Crystal record: TiW2CrN2 (P4mm)

The starting structure is that of NbCrN (P4/nmm), with half of the Cr replaced by W and Nb replaced by equal parts of Ti and W in one ordered arrangement.

Method
The geometry is from r2SCAN (VASP, 520 eV cutoff) under symmetry constraints. Single-point runs followed with the hybrid HSE06 (VASP). Values from PBEsol (VASP) and the machine-learned potential MACE-MPA-0 follow a separate relaxation.

Computing times, on virtual CPUs of a shared Intel Xeon server
Method | k-points | One run
r2SCAN (VASP) | 13×13×5 | not given
r2SCAN (GPAW) | 13×13×5 | 3.2 min on 8 CPUs
PBEsol (VASP) | 13×13×5 | not given
r2SCAN+rVV10 (VASP) | 13×13×5 | not given
HSE06 (VASP) | 12×12×6 | not given
MACE-MPA-0 | n/a | under 1 s on 1 CPU
PBEsol+DMFT (w2dynamics) | 12×12×6 | not given
One run is the wall time to compute the 6-atom cell from scratch, at fixed geometry with those k-points, plus any analysis of its bands, orbitals and charges, which differs between methods. HSE06 (VASP) takes its exact exchange from every second k-point along each axis. DMFT's k-points and times are for primitive cells, which can have fewer atoms, and one run covers its bands and all the iterations of its loop.

The properties listed below are for a state with no moment on Cr. HSE06 tends to make a metal's bands too wide and its moments too large, so a GGA is often nearer to measurement. The density of states is a broadened average over interpolated bands, and can be 20% or more from the value at the Fermi level itself.

Structure
The crystal is tetragonal (P4mm). Its primitive cell in extended XYZ format, in Å:
6
Lattice="2.9787 0 0 0 2.9787 0 0 0 7.5346" pbc="T T T"
N 0 0 0.993
N 1.489 1.489 6.612
Ti 0 0 6.302
Cr 0 0 2.977
W 1.489 1.489 4.437
W 1.489 1.489 1.283

Properties
Property | Method and value
Formation energy (eV/atom) | r2SCAN gives −0.684, PBEsol gives −0.771, MACE-MPA-0 gives −0.676
Volume per atom (Å³) | r2SCAN gives 11.14, PBEsol gives 10.96, MACE-MPA-0 gives 11.22
Bulk modulus (GPa) | PBEsol gives 329, MACE-MPA-0 gives 281
Density of states at E_F (states/eV per atom) | r2SCAN gives 0.33, HSE06 gives 0.22, PBEsol gives 0.32
Shear modulus (GPa) | PBEsol gives 180, MACE-MPA-0 gives 108
Debye temperature from elasticity (K) | PBEsol gives 565, MACE-MPA-0 gives 443
Highest phonon at Γ (cm⁻¹) | PBEsol gives 630, MACE-MPA-0 gives 554

It has no band gap in r2SCAN, and the states at the Fermi level are mainly W d and Ti d. It has none in HSE06 either. Dynamical mean-field theory (PBEsol+DMFT in w2dynamics; U = 5.7 eV and J = 0.7 eV on Cr d; U = 4.6 eV and J = 0.57 eV on Ti d; a static U of 6 eV on N p) describes the paramagnet at 600 K. Such results depend on U and J, and some true Mott insulators stay metals. The paramagnet is a Fermi liquid. It has a mass enhancement of 1.1 and no large unscreened d moment.

Stability
At 0 K, PBEsol finds no imaginary vibration at the zone centre.